Relaxed structures: ZrPt2In

The Zr and In atoms of ZrPt2In were arranged in different patterns on the sites that they share. All patterns used one cell of 16 atoms with 8 of these sites, and the atoms and the lattice relaxed.

ZrPt2In (Fm-3m), relaxed in r2SCAN:
{"group": "Fm-3m", "cell": {"a": 6.614}, "sites": [["In", "4b", 0, 0, 0.5], ["Pt", "8c", 0.25, 0.25, 0.25], ["Zr", "4a", 0, 0, 0]]}

ZrPt2In (Fm-3m), relaxed in PBEsol:
{"group": "Fm-3m", "cell": {"a": 6.571}, "sites": [["In", "4b", 0, 0, 0.5], ["Pt", "8c", 0.25, 0.25, 0.25], ["Zr", "4a", 0, 0, 0]]}

ZrPt2In (P4/mmm), relaxed in r2SCAN:
{"group": "P4/mmm", "cell": {"a": 4.544, "c": 3.531}, "sites": [["In", "1c", 0.5, 0.5, 0], ["Pt", "2e", 0, 0.5, 0.5], ["Zr", "1a", 0, 0, 0]]}

ZrPt2In (P4/mmm), relaxed in PBEsol:
{"group": "P4/mmm", "cell": {"a": 4.497, "c": 3.532}, "sites": [["In", "1c", 0.5, 0.5, 0], ["Pt", "2e", 0, 0.5, 0.5], ["Zr", "1a", 0, 0, 0]]}

ZrPt2In (Pm-3m), relaxed in PBEsol:
{"group": "Pm-3m", "cell": {"a": 6.62}, "sites": [["In", "1b", 0.5, 0.5, 0.5], ["In", "3c", 0, 0.5, 0.5], ["Pt", "8g", 0.2382, 0.2382, 0.2382], ["Zr", "1a", 0, 0, 0], ["Zr", "3d", 0, 0, 0.5]]}

ZrPt2In (P42/mmc), unstable to distortion according to a learned potential, relaxed in PBEsol:
{"group": "P4_2/mmc", "cell": {"a": 6.521, "c": 6.782}, "sites": [["In", "2b", 0.5, 0.5, 0], ["In", "2d", 0, 0.5, 0.5], ["Pt", "8n", 0.2408, 0.2408, 0.25], ["Zr", "2a", 0, 0, 0], ["Zr", "2c", 0, 0.5, 0]]}
